Relaxed structures: CeIrAl4Ga2

Hydrostatic pressure was applied to CeIrAl4Ga2. The atoms and the lattice relaxed at each pressure.

CeIrAl4Ga2 (P4/mmm), relaxed in r2SCAN-L (VASP):
{"group": "P4/mmm", "cell": {"a": 4.219, "c": 8.206}, "sites": [["Al", "4i", 0, 0.5, 0.3328], ["Ce", "1a", 0, 0, 0], ["Ga", "2h", 0.5, 0.5, 0.1454], ["Ir", "1b", 0, 0, 0.5]]}

CeIrAl4Ga2 (P4/mmm), at 1.5 GPa, relaxed in r2SCAN (our DFT code):
{"group": "P4/mmm", "cell": {"a": 4.201, "c": 8.164}, "sites": [["Al", "4i", 0, 0.5, 0.3327], ["Ce", "1a", 0, 0, 0], ["Ga", "2h", 0.5, 0.5, 0.1448], ["Ir", "1b", 0, 0, 0.5]]}

CeIrAl4Ga2 (P4/mmm), at 1.5 GPa, relaxed in PBEsol (our DFT code):
{"group": "P4/mmm", "cell": {"a": 4.182, "c": 8.135}, "sites": [["Al", "4i", 0, 0.5, 0.3313], ["Ce", "1a", 0, 0, 0], ["Ga", "2h", 0.5, 0.5, 0.1442], ["Ir", "1b", 0, 0, 0.5]]}

CeIrAl4Ga2 (P4/mmm), at 1.5 GPa, relaxed in r2SCAN-L (VASP):
{"group": "P4/mmm", "cell": {"a": 4.2, "c": 8.165}, "sites": [["Al", "4i", 0, 0.5, 0.3323], ["Ce", "1a", 0, 0, 0], ["Ga", "2h", 0.5, 0.5, 0.1454], ["Ir", "1b", 0, 0, 0.5]]}

CeIrAl4Ga2 (P4/mmm), at 3 GPa, relaxed in r2SCAN (our DFT code):
{"group": "P4/mmm", "cell": {"a": 4.184, "c": 8.125}, "sites": [["Al", "4i", 0, 0.5, 0.3322], ["Ce", "1a", 0, 0, 0], ["Ga", "2h", 0.5, 0.5, 0.1448], ["Ir", "1b", 0, 0, 0.5]]}

CeIrAl4Ga2 (P4/mmm), at 3 GPa, relaxed in PBEsol (our DFT code):
{"group": "P4/mmm", "cell": {"a": 4.165, "c": 8.099}, "sites": [["Al", "4i", 0, 0.5, 0.3308], ["Ce", "1a", 0, 0, 0], ["Ga", "2h", 0.5, 0.5, 0.1441], ["Ir", "1b", 0, 0, 0.5]]}

CeIrAl4Ga2 (P4/mmm), at 3 GPa, relaxed in r2SCAN-L (VASP):
{"group": "P4/mmm", "cell": {"a": 4.181, "c": 8.128}, "sites": [["Al", "4i", 0, 0.5, 0.3317], ["Ce", "1a", 0, 0, 0], ["Ga", "2h", 0.5, 0.5, 0.1453], ["Ir", "1b", 0, 0, 0.5]]}

CeIrAl4Ga2 (P4/mmm), at 6 GPa, relaxed in r2SCAN (our DFT code):
{"group": "P4/mmm", "cell": {"a": 4.151, "c": 8.057}, "sites": [["Al", "4i", 0, 0.5, 0.3312], ["Ce", "1a", 0, 0, 0], ["Ga", "2h", 0.5, 0.5, 0.1447], ["Ir", "1b", 0, 0, 0.5]]}

CeIrAl4Ga2 (P4/mmm), at 6 GPa, relaxed in PBEsol (our DFT code):
{"group": "P4/mmm", "cell": {"a": 4.132, "c": 8.032}, "sites": [["Al", "4i", 0, 0.5, 0.3299], ["Ce", "1a", 0, 0, 0], ["Ga", "2h", 0.5, 0.5, 0.1441], ["Ir", "1b", 0, 0, 0.5]]}

CeIrAl4Ga2 (P4/mmm), at 6 GPa, relaxed in r2SCAN-L (VASP):
{"group": "P4/mmm", "cell": {"a": 4.147, "c": 8.056}, "sites": [["Al", "4i", 0, 0.5, 0.3306], ["Ce", "1a", 0, 0, 0], ["Ga", "2h", 0.5, 0.5, 0.1453], ["Ir", "1b", 0, 0, 0.5]]}
